Relaxed structures: BaRhF6

The amount of O in BaRhF6 was varied, by putting it in place of one F atom in cells of 24, 16 and 8 atoms. In each cell the atoms and the lattice relaxed.

O substituting for F in BaRhF6 (R-3m), 5.56% O, spin-polarized, relaxed in r2SCAN:
24
Lattice="-0.0262 0.0151 7.2214 7.4863 -0.0191 -0.0273 -3.7597 6.4738 0.0273" pbc="T T T"
Ba 7.368 0.049 0.05
F -0.055 2.824 0.015
F 1.253 5.09 0.015
F 5.013 1.409 0.062
F -1.386 5.103 0.097
Rh -0.057 4.336 1.212
F 1.283 3.562 2.31
F 1.287 0.786 2.392
Ba 3.763 2.131 2.396
F -1.345 3.567 2.42
F 3.689 4.947 2.392
F -0.035 5.836 2.42
F 6.163 0.745 2.519
Rh -3.684 6.43 3.684
O -2.414 5.697 4.614
F 2.449 2.889 4.716
F 0.029 1.492 4.837
Ba 0.106 4.242 4.812
F 2.449 5.684 4.837
F 3.751 0.613 4.896
F 5.071 2.899 4.896
Rh 3.715 2.158 6.004
F 2.36 1.424 7.114
F 3.673 3.699 7.114

O substituting for F in BaRhF6 (R-3m), 5.56% O, spin-polarized, relaxed in PBEsol:
24
Lattice="-0.0326 0.0188 7.1472 7.4616 -0.0212 -0.0338 -3.7492 6.4513 0.0338" pbc="T T T"
Ba 7.403 0.013 0.026
F 5.021 1.388 0.001
F -0.033 2.795 0.026
F -1.356 5.07 0.041
F 1.275 5.061 0.026
Rh -0.044 4.312 1.199
F 1.276 3.55 2.347
F 6.141 0.741 2.448
F 1.285 0.777 2.369
Ba 3.737 2.129 2.371
F -1.352 3.557 2.377
F 3.682 4.928 2.369
F -0.044 5.822 2.377
Rh -3.693 6.419 3.653
O -2.432 5.691 4.612
F 2.409 2.896 4.736
F 3.71 0.619 4.798
F 0.002 1.505 4.789
F 5.032 2.908 4.798
Ba 0.042 4.262 4.769
F 2.41 5.676 4.789
Rh 3.697 2.152 5.944
F 2.361 1.406 7.091
F 3.675 3.682 7.091

O substituting for F in BaRhF6 (R-3m), 8.33% O, spin-polarized, relaxed in r2SCAN:
16
Lattice="-3.7178 2.1465 -4.7516 -0.0856 4.3259 4.8333 3.7892 2.0888 -4.8333" pbc="T T T"
Rh 0.084 4.228 -5.956
O 1.328 3.51 -4.98
F -1.288 3.51 -4.795
F 0.02 5.775 -4.795
F 0.009 1.507 -2.413
F -2.445 2.938 -2.358
F 2.443 2.866 -2.375
F -2.468 5.701 -2.351
F 2.402 5.654 -2.413
F -0.063 7.063 -2.358
Ba 0.011 4.27 -2.346
F -0.047 2.778 0.071
F -1.349 5.055 0.086
F 1.274 5.066 0.071
Ba -3.77 6.453 0.108
Rh -0.051 4.306 1.249

O substituting for F in BaRhF6 (R-3m), 8.33% O, spin-polarized, relaxed in PBEsol:
16
Lattice="-3.7121 2.1432 -4.7371 -0.0446 4.3077 4.7813 3.7529 2.1152 -4.7813" pbc="T T T"
Rh 0.073 4.24 -5.915
O 1.323 3.518 -4.936
F -1.29 3.524 -4.751
F 0.011 5.778 -4.751
F -0.001 1.513 -2.398
F -2.43 2.92 -2.372
F 2.397 5.667 -2.398
F -0.036 7.068 -2.372
F 2.423 2.883 -2.335
Ba -0.002 4.283 -2.342
F -2.438 5.689 -2.345
F -1.328 5.049 0.038
F -0.03 2.777 0.053
F 1.288 5.06 0.053
Ba -3.715 6.427 0.064
Rh -0.03 4.299 1.221

O substituting for F in BaRhF6 (R-3m), 16.7% O, spin-polarized, relaxed in r2SCAN:
8
Lattice="3.7086 2.1305 2.3793 -3.7988 2.1932 2.4636 0.0092 -4.277 2.3793" pbc="T T T"
F -0.06 -1.498 2.422
F 1.268 0.801 2.422
F -1.344 0.776 2.465
Ba -3.745 2.162 2.522
Rh 0.005 -0.003 3.656
O 1.247 -0.72 4.635
F -1.377 -0.707 4.81
F -0.076 1.546 4.81

O substituting for F in BaRhF6 (R-3m), 16.7% O, spin-polarized, relaxed in PBEsol:
8
Lattice="3.6979 2.1336 2.3618 -3.7728 2.1782 2.4384 0.0012 -4.2693 2.3618" pbc="T T T"
F -0.057 -1.492 2.389
F -1.34 0.774 2.445
F 1.263 0.795 2.389
Ba -3.727 2.152 2.487
Rh 0.009 -0.005 3.625
O 1.255 -0.724 4.608
F -1.366 -0.711 4.781
F -0.067 1.538 4.781
